Cs2H2SSe (P-1)

This crystal was built from Cs2H2SSe (P1) by rearranging the S and Se atoms into a pattern of space group P-1.

How was it computed?
PBEsol: plane-wave DFT (VASP), gave the structure
HSE06: hybrid DFT (VASP), at the PBEsol geometry
PET-OMAD-S: machine-learned potential, relaxed for itself

Computing times, on virtual CPUs of a shared AMD EPYC server
Method | k-points | One run
PBEsol (VASP) | 4×4×4 | not given
r2SCAN (GPAW) | 4×4×4 | 12 min on 8 CPUs
TASK (GPAW) | 4×4×4 | 17 min on 2 CPUs
HSE06 (VASP) | 2×2×2 | not given
DD-RSH-CAM (VASP) | 2×2×2 | not given
PET-OMAD-S | n/a | under 1 s on 1 CPU
One run is the wall time to compute the 12-atom cell from scratch, at fixed geometry with those k-points, plus any analysis of its bands, orbitals and charges, which differs between methods. One run of DD-RSH-CAM (VASP) leaves out the run for its permittivity.

The formation energy's elemental references include the S8 molecule. A review of the runs doubts the band gap from r2SCAN (GPAW), as this method may have relaxed the cell to another structure than the given one.

Where are the atoms?
data_Cs2H2SSe
_symmetry_space_group_name_H-M 'P-1'
_symmetry_Int_Tables_number 2
_cell_length_a 7.26
_cell_length_b 7.285
_cell_length_c 7.795
_cell_angle_alpha 104.03
_cell_angle_beta 109.02
_cell_angle_gamma 95.36
loop_
_atom_site_label
_atom_site_fract_x
_atom_site_fract_y
_atom_site_fract_z
H1 0.0875 0.8033 0.4202
H2 0.6081 0.2885 0.4023
S1 0.6273 0.3589 0.2618
Se1 0.1272 0.8651 0.2653
Cs1 0.1207 0.3584 0.2514
Cs2 0.3891 0.1564 0.7699

What does the calculation predict?
Band gap (eV): PBEsol gives 2.83, HSE06 gives 4.01
Formation energy (eV/atom): PBEsol gives −0.763, PET-OMAD-S gives −0.769
Volume per atom (Å³): PBEsol gives 30.95, PET-OMAD-S gives 30.79
Bulk modulus (GPa): PET-OMAD-S gives 11
Harmonic-mean electron mass (m_e): PBEsol gives 0.362

In PBEsol the gap is direct in this ordered cell; the valence edge is mainly Se p. The hybrid DD-RSH-CAM in the program VASP disagrees on the band gap, giving 5.44 eV.

What is known of its stability?
At 0 K, r2SCAN in the program GPAW finds no imaginary vibration at the zone centre.